Relaxed structures: NaMg2AlSe4

In NaMg2AlSe4, every Mg atom was replaced by Ca, Ni or Zn. Each began in the structure of NaMg2AlSe4, and the atoms and the lattice relaxed within its symmetry.

NaMg2AlSe4 (I-42m), relaxed in SG4 (VASP):
{"group": "I-42m", "cell": {"a": 6.349, "c": 10.286}, "sites": [["Al", "2b", 0, 0, 0.5], ["Mg", "4d", 0, 0.5, 0.25], ["Na", "2a", 0, 0, 0], ["Se", "8i", 0.2208, 0.2208, 0.6284]]}

NaMg2AlSe4 (I-42m), relaxed in vdW-DF (SIESTA):
{"group": "I-42m", "cell": {"a": 6.324, "c": 11.277}, "sites": [["Al", "2b", 0, 0, 0.5], ["Mg", "4d", 0, 0.5, 0.25], ["Na", "2a", 0, 0, 0], ["Se", "8i", 0.2228, 0.2228, 0.6259]]}

NaNi2AlSe4 (I-42m), relaxed in vdW-DF (SIESTA):
{"group": "I-42m", "cell": {"a": 6.401, "c": 8.781}, "sites": [["Al", "2b", 0, 0, 0.5], ["Na", "2a", 0, 0, 0], ["Ni", "4d", 0, 0.5, 0.25], ["Se", "8i", 0.223, 0.223, 0.6566]]}

NaZn2AlSe4 (I-42m), relaxed in SG4 (VASP):
{"group": "I-42m", "cell": {"a": 5.976, "c": 10.865}, "sites": [["Al", "2b", 0, 0, 0.5], ["Na", "2a", 0, 0, 0], ["Se", "8i", 0.2252, 0.2252, 0.6327], ["Zn", "4d", 0, 0.5, 0.25]]}

NaZn2AlSe4 (I-42m), relaxed in r2SCAN (GPAW):
{"group": "I-42m", "cell": {"a": 5.979, "c": 10.957}, "sites": [["Al", "2b", 0, 0, 0.5], ["Na", "2a", 0, 0, 0], ["Se", "8i", 0.2251, 0.2251, 0.6321], ["Zn", "4d", 0, 0.5, 0.25]]}

NaZn2AlSe4 (I-42m), relaxed in vdW-DF (SIESTA):
{"group": "I-42m", "cell": {"a": 6.169, "c": 11.12}, "sites": [["Al", "2b", 0, 0, 0.5], ["Na", "2a", 0, 0, 0], ["Se", "8i", 0.2262, 0.2262, 0.6299], ["Zn", "4d", 0, 0.5, 0.25]]}
